Relaxed structures: CaNi2P4

In CaNi2P4, every Ni atom was replaced by Cu, Pt or Au. Each began in the structure of CaNi2P4, and the atoms and the lattice relaxed within its symmetry.

CaNi2P4 (I4/mmm), relaxed in PBEsol (our DFT code):
{"group": "I4/mmm", "cell": {"a": 6.616, "c": 5.157}, "sites": [["Ca", "2a", 0, 0, 0], ["Ni", "4d", 0, 0.5, 0.25], ["P", "8j", 0, 0.2343, 0.5]]}

CaNi2P4 (I4/mmm), relaxed in vdW-DF3-opt1 (Quantum ESPRESSO):
{"group": "I4/mmm", "cell": {"a": 6.647, "c": 5.173}, "sites": [["Ca", "2a", 0, 0, 0], ["Ni", "4d", 0, 0.5, 0.25], ["P", "8j", 0, 0.2344, 0.5]]}

CaNi2P4 (I4/mmm), relaxed in HSE06 (our DFT code):
{"group": "I4/mmm", "cell": {"a": 6.623, "c": 5.191}, "sites": [["Ca", "2a", 0, 0, 0], ["Ni", "4d", 0, 0.5, 0.25], ["P", "8j", 0, 0.2328, 0.5]]}

CaCu2P4 (I4/mmm), relaxed in PBEsol (our DFT code):
{"group": "I4/mmm", "cell": {"a": 6.795, "c": 5.33}, "sites": [["Ca", "2a", 0, 0, 0], ["Cu", "4d", 0, 0.5, 0.25], ["P", "8j", 0, 0.2305, 0.5]]}

CaCu2P4 (I4/mmm), relaxed in vdW-DF3-opt1 (Quantum ESPRESSO):
{"group": "I4/mmm", "cell": {"a": 6.835, "c": 5.325}, "sites": [["Ca", "2a", 0, 0, 0], ["Cu", "4d", 0, 0.5, 0.25], ["P", "8j", 0, 0.2303, 0.5]]}

CaCu2P4 (I4/mmm), relaxed in HSE06 (our DFT code):
{"group": "I4/mmm", "cell": {"a": 6.895, "c": 5.346}, "sites": [["Ca", "2a", 0, 0, 0], ["Cu", "4d", 0, 0.5, 0.25], ["P", "8j", 0, 0.2268, 0.5]]}

CaPt2P4 (I4/mmm), unstable to distortion according to a learned potential, relaxed in PBEsol (our DFT code):
{"group": "I4/mmm", "cell": {"a": 6.894, "c": 5.474}, "sites": [["Ca", "2a", 0, 0, 0], ["P", "8j", 0, 0.222, 0.5], ["Pt", "4d", 0, 0.5, 0.25]]}

CaPt2P4 (I4/mmm), unstable to distortion according to a learned potential, relaxed in vdW-DF3-opt1 (Quantum ESPRESSO):
{"group": "I4/mmm", "cell": {"a": 6.93, "c": 5.49}, "sites": [["Ca", "2a", 0, 0, 0], ["P", "8j", 0, 0.2218, 0.5], ["Pt", "4d", 0, 0.5, 0.25]]}

CaPt2P4 (I4/mmm), unstable to distortion according to a learned potential, relaxed in HSE06 (our DFT code):
{"group": "I4/mmm", "cell": {"a": 6.9, "c": 5.495}, "sites": [["Ca", "2a", 0, 0, 0], ["P", "8j", 0, 0.2208, 0.5], ["Pt", "4d", 0, 0.5, 0.25]]}

CaAu2P4 (I4/mmm), unstable to distortion according to a learned potential, relaxed in PBEsol (our DFT code):
{"group": "I4/mmm", "cell": {"a": 6.201, "c": 7.466}, "sites": [["Au", "4d", 0, 0.5, 0.25], ["Ca", "2a", 0, 0, 0], ["P", "8j", 0, 0.254, 0.5]]}

CaAu2P4 (I4/mmm), unstable to distortion according to a learned potential, relaxed in vdW-DF3-opt1 (Quantum ESPRESSO):
{"group": "I4/mmm", "cell": {"a": 6.246, "c": 7.505}, "sites": [["Au", "4d", 0, 0.5, 0.25], ["Ca", "2a", 0, 0, 0], ["P", "8j", 0, 0.2529, 0.5]]}

CaAu2P4 (I4/mmm), unstable to distortion according to a learned potential, relaxed in HSE06 (our DFT code):
{"group": "I4/mmm", "cell": {"a": 6.279, "c": 7.412}, "sites": [["Au", "4d", 0, 0.5, 0.25], ["Ca", "2a", 0, 0, 0], ["P", "8j", 0, 0.2496, 0.5]]}

CaAu2P4 (I4/mmm), held on the lattice of CaNi2P4, relaxed in r2SCAN (our DFT code):
{"group": "I4/mmm", "cell": {"a": 6.63, "c": 5.203}, "sites": [["Au", "4d", 0, 0.5, 0.25], ["Ca", "2a", 0, 0, 0], ["P", "8j", 0, 0.2171, 0.5]]}

CaAu2P4 (I4/mmm), held on the lattice of CaNi2P4, relaxed in PBEsol (our DFT code):
{"group": "I4/mmm", "cell": {"a": 6.616, "c": 5.157}, "sites": [["Au", "4d", 0, 0.5, 0.25], ["Ca", "2a", 0, 0, 0], ["P", "8j", 0, 0.2172, 0.5]]}

CaAu2P4 (I4/mmm), held on the lattice of CaNi2P4, relaxed in vdW-DF3-opt1 (Quantum ESPRESSO):
{"group": "I4/mmm", "cell": {"a": 6.647, "c": 5.173}, "sites": [["Au", "4d", 0, 0.5, 0.25], ["Ca", "2a", 0, 0, 0], ["P", "8j", 0, 0.2169, 0.5]]}

CaAu2P4 (I4/mmm), held on the lattice of CaNi2P4, relaxed in HSE06 (our DFT code):
{"group": "I4/mmm", "cell": {"a": 6.623, "c": 5.189}, "sites": [["Au", "4d", 0, 0.5, 0.25], ["Ca", "2a", 0, 0, 0], ["P", "8j", 0, 0.2169, 0.5]]}
